Computed properties of Hf2CuH2 (I4/mmm)

This crystal was modelled from Hf2PdH2 (I4/mmm) by replacing Pd by Cu.

Method
The geometry is from r2SCAN (our DFT code, 500 eV cutoff) under symmetry constraints. Values from the hybrid HSE06 (our DFT code) follow a separate relaxation.

Computing times, on virtual CPUs of a shared AMD EPYC server
Method | k-points | One run
r2SCAN (our DFT code) | 12×12×12 | 49 s on 1 CPU
r2SCAN+SOC (our DFT code) | 12×12×12 | 61 s on 2 CPUs
OFR2 (VASP) | 12×12×12 | not given
HSE06 (our DFT code) | 10×10×10 | 29 s on 8 CPUs
One run is the wall time to compute the 5-atom cell from scratch, at fixed geometry with those k-points, plus any analysis of its bands, orbitals and charges, which differs between methods.

The plasma energy is the unscreened one, from the bands' slopes on the Fermi surface, which was sampled on a fine grid of its own, and not on the k-mesh. It is not the plasmon's energy, which is shifted by transitions between bands. Among metals that have been measured, Drude fits to optical data mostly come within 10% of such values for simple and noble metals. They are up to about 40% lower for transition metals and their compounds, and lower still for strongly correlated ones. The mean over directions is a root mean square. Spin-orbit coupling can matter with Hf: in tests on metals with 5d elements, it lowered the plasma energy by 5% typically and 17% at most. The product ρλ of resistivity and mean free path follows from the Fermi surface alone, which was sampled on a fine grid of its own, and not on the k-mesh. It assumes one mean free path λ for all electrons, and gives neither ρ nor λ by itself. The smaller it is, the less resistivity a thin film's or wire's surfaces add. As a guide to real films it is rough: among metals that have been measured, fits to resistivity against thickness match it for some, and are larger for most, at times tenfold. The mean over directions is a harmonic one. Spin-orbit coupling can matter with Hf: in tests on W and Pt, it raised ρλ by 10 to 25%. HSE06 tends to make a metal's bands too wide and its moments too large, so a GGA is often nearer to measurement.

Structure
data_Hf2CuH2
_symmetry_space_group_name_H-M 'I4/mmm'
_symmetry_Int_Tables_number 139
_cell_length_a 3.199
_cell_length_b 3.199
_cell_length_c 11.654
_cell_angle_alpha 90
_cell_angle_beta 90
_cell_angle_gamma 90
loop_
_atom_site_label
_atom_site_fract_x
_atom_site_fract_y
_atom_site_fract_z
H1 0 0.5 0.25
Cu1 0 0 0
Hf1 0 0 0.3616

Properties
Property | Method and value
Formation energy (eV/atom) | r2SCAN gives −0.356, HSE06 gives −0.337
Volume per atom (Å³) | r2SCAN gives 11.93, HSE06 gives 12.07
Drude plasma energy (mean over directions), in eV | r2SCAN gives 4.20
Resistivity times mean free path, ρλ (mean over directions), in 10⁻¹⁶ Ω m² | r2SCAN gives 10.54

It has no band gap in r2SCAN, and the states at the Fermi level are mainly Hf d. It has none in HSE06 either.

Stability
At 0 K, PBEsol in our DFT code finds an imaginary vibration in a supercell of 320 atoms, which may only come from too few k-points, though HSE06 finds no imaginary vibration at the zone centre.